Computed properties of AsSb2P3 (Cm)

This crystal was derived from AsP5 (Cm) by replacing 40% of the P by Sb in an ordered pattern.

VASP relaxed the cell in r2SCAN+D3(BJ), with PBE PAW potentials (P, As, Sb), a 450 eV cutoff, Gaussian smearing of 0.1 eV. That geometry also served for the hybrid HSE06+D3(BJ) (VASP). A copy was also relaxed with rev-vdW-DF2 (VASP).

Computing times, on virtual CPUs of a shared Intel Xeon server
Method | k-points | One run
r2SCAN+D3(BJ) (VASP) | 11×11×11 | 4.3 min on 6 CPUs
rev-vdW-DF2 (VASP) | 11×11×11 | 2.9 min on 2 CPUs
r2SCAN-L (VASP) | 11×11×11 | 3.2 min on 4 CPUs
r2SCAN+D4 (VASP) | 11×11×11 | 7.6 min on 2 CPUs
HSE06+D3(BJ) (VASP) | 10×10×10 | 76 min on 16 CPUs
One run is the wall time to compute the 6-atom cell from scratch, at fixed geometry with those k-points, plus any analysis of its bands, orbitals and charges, which differs between methods. HSE06+D3(BJ) (VASP) takes its exact exchange from every second k-point along each axis.

Spin-orbit coupling is left out of the properties listed below, though the crystal holds Sb. The formation energy's elemental references include orthorhombic P.

Property | r2SCAN+D3(BJ) | HSE06+D3(BJ) | rev-vdW-DF2
Band gap (eV) | 0.28 | 0.54 | 0.02
Formation energy (eV/atom) | 0.104 | n/a | 0.101
Volume per atom (Å³) | 24.77 | n/a | 24.30

In r2SCAN+D3(BJ) it is unstable against its elements.

The crystal is monoclinic (Cm). Its primitive cell in extended XYZ format, in Å:
6
Lattice="0 -3.6473 0 -5.7611 1.8237 -0.258 -1.2139 1.8237 -7.1275" pbc="T T T"
P -3.099 -1.824 -3.718
P -3.36 0 -2.326
P -5.083 1.824 -4.692
Sb -4.521 0 -6.399
Sb -5.902 0 -1.927
As -1.323 -1.824 -6.903